Relaxed structures: FeSe

The amount of As in FeSe was varied, by putting it in place of one Se atom in cells of 32, 16 and 8 atoms. In each cell the atoms and the lattice relaxed.

As substituting for Se in FeSe (P63/mmc), 6.25% As, spin-polarized, relaxed in PBEsol (VASP):
{"group": "P-6m2", "cell": {"a": 7.409, "c": 9.738}, "sites": [["As", "1a", 0, 0, 0], ["Fe", "2i", "2/3", "1/3", 0.1249], ["Fe", "2i", "2/3", "1/3", 0.3747], ["Fe", "6n", 0.166, 0.3319, 0.1237], ["Fe", "6n", 0.1669, 0.3338, 0.3744], ["Se", "1b", 0, 0, 0.5], ["Se", "2h", "1/3", "2/3", 0.2517], ["Se", "3j", 0.0007, 0.5004, 0], ["Se", "3k", 0.0001, 0.5001, 0.5], ["Se", "6n", 0.3311, 0.1655, 0.2482]]}

As substituting for Se in FeSe (P63/mmc), 12.5% As, spin-polarized, relaxed in PBEsol (VASP):
{"group": "Fmm2", "cell": {"a": 7.398, "b": 9.737, "c": 12.776}, "sites": [["As", "4a", 0, 0, 0.542], ["Fe", "8c", 0, 0.1234, 0.3759], ["Fe", "8c", 0, 0.1257, 0.8748], ["Fe", "16e", 0.2489, 0.1238, 0.6246], ["Se", "4a", 0, 0, 0.0417], ["Se", "8b", 0.25, 0.25, 0.4592], ["Se", "8c", 0, 0.2465, 0.7073], ["Se", "8d", 0.2495, 0, 0.2917]]}

As substituting for Se in FeSe (P63/mmc), 25% As, spin-polarized, relaxed in PBEsol (VASP) (doubtful):
8
Lattice="3.6664 0 0 -1.8332 3.1752 0 0 0 9.7342" pbc="T T T"
Fe 0 0 0.015
Se 0 2.117 1.243
Fe 0 0 2.462
As 1.833 1.058 3.65
Fe 0 0 4.838
Se 0 2.117 6.057
Fe 0 0 7.285
Se 1.833 1.058 8.517

As substituting for Se in FeSe (P63/mmc), 25% As, spin-polarized, relaxed in PBE (GPAW) (doubtful):
8
Lattice="3.8011 0 0 -1.9005 3.2918 0 0 0 10.0366" pbc="T T T"
Fe 0 0 0.003
Se 0 2.195 1.34
Fe 0 0 2.558
As 1.901 1.097 3.764
Fe 0 0 4.97
Se 0 2.195 6.188
Fe 0 0 7.524
Se 1.901 1.097 8.782
